Orthorhombic KMn2F5 from first principles

The starting structure is that of CsPd2F5 (Imma), with Pd replaced by Mn, and Cs replaced by K.

VASP relaxed the atoms and the lattice in PBE+U, with PBE PAW potentials (F, K_sv, Mn_pv), a 520 eV cutoff, Gaussian smearing of 0.05 eV, U = 3.9 eV on Mn d and 5×5×5 k-points along the computed cell's own vectors. r2SCAN was run once at that geometry, with no U, from the same starting spins. The spins are collinear and spin–orbit coupling is left out, so no moment has an orbital part. An atom's moment is the part within a sphere round it, so the atoms' moments needn't add up to the cell's. In a test, such moments on V to Ni lay typically 0.2 to 0.4 μB from measured ordered moments. In a test, a search of spin orders like the one below ended with antiparallel spins for three in four known antiferromagnets, and with parallel ones for seven in eight ferromagnets.

Computing times, on virtual CPUs of a shared Intel Xeon server
Method | k-points | Work | Runs | Total CPU time
PBE+U (VASP) | 5×5×5 | 1 cell of 16 atoms, relaxed | 7 | 5.2 h
r2SCAN (VASP) | 5×5×5 | 1 cell of 16 atoms, fixed geometry | 1 | 3.8 h
A total includes any relaxation, mostly from another method's geometry, and further runs for band edges, spin states, other properties or references, whose cells and meshes can differ.

A machine-learned potential finds that the relaxed structure, once disturbed, distorts and gains about 86 meV per atom or more. The PBE+U formation energy is against the pure elements, each relaxed by the same method but with no U on Mn. It includes the fitted corrections of Wang et al. (2021) that the Materials Project uses: −0.462 eV for each F and −1.668 eV for each Mn. In a test on known compounds, such values lay typically 0.05 eV per atom from measured enthalpies, and over 0.18 in one case of ten. It doesn't show whether the crystal is stable against other compounds.

Property | Method and value
Net spin moment of the 16-atom cell | PBE+U gives 0.00 μB, r2SCAN gives 0.00 μB
Formation energy | PBE+U gives −2.872 eV/atom
Volume | PBE+U gives 17.07 Å³ per atom

In PBE+U the state given has antiparallel spins that cancel, and a gap at the computed k-points. Its spins started with sizes of 5 μB on Mn. The crystal was first relaxed from a start with parallel spins, and two other patterns of signs were then tried at that geometry. The lower lay 35 meV per atom of Mn below the first state, so it was relaxed in its turn and is the one given. The first had parallel spins, with a net moment of 20.00 μB for this cell. An order that wasn't tried may lie lower. The relaxation kept the symmetry of the atoms and their starting spins. Any distortions of under 0.02 Å were then averaged out.

The crystal is orthorhombic (Imma). Its 16-atom cell in fractional coordinates:
a, b, c = 7.503, 7.503, 7.503 Å; α, β, γ = 129.98°, 118.57°, 83.07°
F 0.4451 0.1254 0.8131
F 0.5549 0.368 0.6803
F 0.1877 0.8746 0.8197
F 0.8123 0.632 0.6869
F 0.5549 0.8746 0.1869
F 0.4451 0.632 0.3197
F 0.8227 0.5727 0.25
F 0.1773 0.4273 0.75
F 0.1877 0.368 0.3131
F 0.8123 0.1254 0.1803
K 0.8361 0.0861 0.75
K 0.1639 0.9139 0.25
Mn 0.5 0.5 0.5
Mn 0.5 0 0
Mn 0.5 0.5 0
Mn 0 0.5 0.5

Spin moments in μB, in the same order of atoms:
PBE+U: −0.01 0.04 −0.04 0.01 −0.01 0.04 0.00 0.00 0.01 −0.04 0.00 0.00 4.58 −4.58 4.66 −4.66
r2SCAN: −0.01 0.06 −0.06 0.01 −0.01 0.06 0.00 0.00 0.01 −0.06 0.00 0.00 4.47 −4.47 4.60 −4.60